Relaxed structures: CuI

Biaxial strain was applied to CuI in the (111) plane. Positive strain is tensile. The atoms and the rest of the lattice relaxed, so that the only stress is the imposed one.

CuI (F-43m), -2% biaxial strain in the (111) plane, relaxed in PBE (GPAW):
{"group": "R3m", "cell": {"a": 4.234, "c": 10.748}, "sites": [["Cu", "3a", 0, 0, 0.7527], ["I", "3a", 0, 0, 0.9973]]}

CuI (F-43m), -1% biaxial strain in the (111) plane, relaxed in PBE (GPAW):
{"group": "R3m", "cell": {"a": 4.277, "c": 10.663}, "sites": [["Cu", "3a", 0, 0, 0.7513], ["I", "3a", 0, 0, 0.9987]]}

CuI (F-43m), +1% biaxial strain in the (111) plane, relaxed in PBE (GPAW) (doubtful):
{"group": "R3m", "cell": {"a": 4.363, "c": 10.505}, "sites": [["Cu", "3a", 0, 0, 0.7488], ["I", "3a", 0, 0, 0.0012]]}

CuI (F-43m), +2% biaxial strain in the (111) plane, relaxed in PBE (GPAW):
{"group": "R3m", "cell": {"a": 4.406, "c": 10.431}, "sites": [["Cu", "3a", 0, 0, 0.2523], ["I", "3a", 0, 0, 0.9977]]}

CuI (F-43m), +2% biaxial strain in the (111) plane, other dimensions held, relaxed in PBE (GPAW):
{"group": "R3m", "cell": {"a": 4.406, "c": 10.582}, "sites": [["Cu", "3a", 0, 0, 0.2512], ["I", "3a", 0, 0, 0.9988]]}
